Relaxed structures: CsAgF3

Biaxial strain was applied to CsAgF3 in the (001) plane. Positive strain is tensile. The atoms and the rest of the lattice relaxed, so that the only stress is the imposed one.

CsAgF3 (I4/mcm), relaxed in WC (GPAW):
{"group": "I4/mcm", "cell": {"a": 6.3, "c": 8.698}, "sites": [["Ag", "4d", 0, 0.5, 0], ["Cs", "4a", 0, 0, 0.25], ["F", "4b", 0, 0.5, 0.25], ["F", "8h", 0.2351, 0.2649, 0]]}

CsAgF3 (I4/mcm), +0.8% biaxial strain in the (001) plane, relaxed in r2SCAN (VASP):
{"group": "I4/mcm", "cell": {"a": 6.385, "c": 8.666}, "sites": [["Ag", "4d", 0, 0.5, 0], ["Cs", "4a", 0, 0, 0.25], ["F", "4b", 0, 0.5, 0.25], ["F", "8h", 0.2321, 0.2679, 0]]}

CsAgF3 (I4/mcm), +0.8% biaxial strain in the (001) plane, relaxed in PBEsol (Quantum ESPRESSO):
{"group": "I4/mcm", "cell": {"a": 6.339, "c": 8.651}, "sites": [["Ag", "4d", 0, 0.5, 0], ["Cs", "4a", 0, 0, 0.25], ["F", "4b", 0, 0.5, 0.25], ["F", "8h", 0.2336, 0.2664, 0]]}

CsAgF3 (I4/mcm), +0.8% biaxial strain in the (001) plane, relaxed in WC (GPAW):
{"group": "I4/mcm", "cell": {"a": 6.35, "c": 8.646}, "sites": [["Ag", "4d", 0, 0.5, 0], ["Cs", "4a", 0, 0, 0.25], ["F", "4b", 0, 0.5, 0.25], ["F", "8h", 0.2324, 0.2676, 0]]}

CsAgF3 (I4/mcm), +0.8% biaxial strain in the (001) plane, relaxed in vdW-DF-cx (SIESTA):
{"group": "I4/mcm", "cell": {"a": 6.318, "c": 8.793}, "sites": [["Ag", "4d", 0, 0.5, 0], ["Cs", "4a", 0, 0, 0.25], ["F", "4b", 0, 0.5, 0.25], ["F", "8h", 0.2416, 0.2584, 0]]}

CsAgF3 (I4/mcm), +1.6% biaxial strain in the (001) plane, relaxed in r2SCAN (VASP):
{"group": "I4/mcm", "cell": {"a": 6.435, "c": 8.616}, "sites": [["Ag", "4d", 0, 0.5, 0], ["Cs", "4a", 0, 0, 0.25], ["F", "4b", 0, 0.5, 0.25], ["F", "8h", 0.2299, 0.2701, 0]]}

CsAgF3 (I4/mcm), +1.6% biaxial strain in the (001) plane, relaxed in PBEsol (Quantum ESPRESSO):
{"group": "I4/mcm", "cell": {"a": 6.389, "c": 8.603}, "sites": [["Ag", "4d", 0, 0.5, 0], ["Cs", "4a", 0, 0, 0.25], ["F", "4b", 0, 0.5, 0.25], ["F", "8h", 0.231, 0.269, 0]]}

CsAgF3 (I4/mcm), +1.6% biaxial strain in the (001) plane, relaxed in WC (GPAW):
{"group": "I4/mcm", "cell": {"a": 6.4, "c": 8.6}, "sites": [["Ag", "4d", 0, 0.5, 0], ["Cs", "4a", 0, 0, 0.25], ["F", "4b", 0, 0.5, 0.25], ["F", "8h", 0.2299, 0.2701, 0]]}

CsAgF3 (I4/mcm), +1.6% biaxial strain in the (001) plane, relaxed in vdW-DF-cx (SIESTA):
{"group": "I4/mcm", "cell": {"a": 6.368, "c": 8.745}, "sites": [["Ag", "4d", 0, 0.5, 0], ["Cs", "4a", 0, 0, 0.25], ["F", "4b", 0, 0.5, 0.25], ["F", "8h", 0.2383, 0.2617, 0]]}

CsAgF3 (I4/mcm), +2.4% biaxial strain in the (001) plane, relaxed in r2SCAN (VASP):
{"group": "I4/mcm", "cell": {"a": 6.486, "c": 8.572}, "sites": [["Ag", "4d", 0, 0.5, 0], ["Cs", "4a", 0, 0, 0.25], ["F", "4b", 0, 0.5, 0.25], ["F", "8h", 0.2278, 0.2722, 0]]}

CsAgF3 (I4/mcm), +2.4% biaxial strain in the (001) plane, relaxed in PBEsol (Quantum ESPRESSO):
{"group": "I4/mcm", "cell": {"a": 6.44, "c": 8.559}, "sites": [["Ag", "4d", 0, 0.5, 0], ["Cs", "4a", 0, 0, 0.25], ["F", "4b", 0, 0.5, 0.25], ["F", "8h", 0.2287, 0.2713, 0]]}

CsAgF3 (I4/mcm), +2.4% biaxial strain in the (001) plane, relaxed in WC (GPAW):
{"group": "I4/mcm", "cell": {"a": 6.451, "c": 8.559}, "sites": [["Ag", "4d", 0, 0.5, 0], ["Cs", "4a", 0, 0, 0.25], ["F", "4b", 0, 0.5, 0.25], ["F", "8h", 0.2276, 0.2724, 0]]}

CsAgF3 (I4/mcm), +2.4% biaxial strain in the (001) plane, relaxed in vdW-DF-cx (SIESTA):
{"group": "I4/mcm", "cell": {"a": 6.419, "c": 8.704}, "sites": [["Ag", "4d", 0, 0.5, 0], ["Cs", "4a", 0, 0, 0.25], ["F", "4b", 0, 0.5, 0.25], ["F", "8h", 0.2357, 0.2643, 0]]}

CsAgF3 (I4/mcm), +2.4% biaxial strain in the (001) plane, other dimensions held, relaxed in r2SCAN (VASP):
{"group": "I4/mcm", "cell": {"a": 6.486, "c": 8.721}, "sites": [["Ag", "4d", 0, 0.5, 0], ["Cs", "4a", 0, 0, 0.25], ["F", "4b", 0, 0.5, 0.25], ["F", "8h", 0.2274, 0.2726, 0]]}

CsAgF3 (I4/mcm), +2.4% biaxial strain in the (001) plane, other dimensions held, relaxed in PBEsol (Quantum ESPRESSO):
{"group": "I4/mcm", "cell": {"a": 6.44, "c": 8.704}, "sites": [["Ag", "4d", 0, 0.5, 0], ["Cs", "4a", 0, 0, 0.25], ["F", "4b", 0, 0.5, 0.25], ["F", "8h", 0.2284, 0.2716, 0]]}

CsAgF3 (I4/mcm), +2.4% biaxial strain in the (001) plane, other dimensions held, relaxed in WC (GPAW):
{"group": "I4/mcm", "cell": {"a": 6.451, "c": 8.698}, "sites": [["Ag", "4d", 0, 0.5, 0], ["Cs", "4a", 0, 0, 0.25], ["F", "4b", 0, 0.5, 0.25], ["F", "8h", 0.2272, 0.2728, 0]]}

CsAgF3 (I4/mcm), +2.4% biaxial strain in the (001) plane, other dimensions held, relaxed in vdW-DF-cx (SIESTA):
{"group": "I4/mcm", "cell": {"a": 6.419, "c": 8.852}, "sites": [["Ag", "4d", 0, 0.5, 0], ["Cs", "4a", 0, 0, 0.25], ["F", "4b", 0, 0.5, 0.25], ["F", "8h", 0.2359, 0.2641, 0]]}
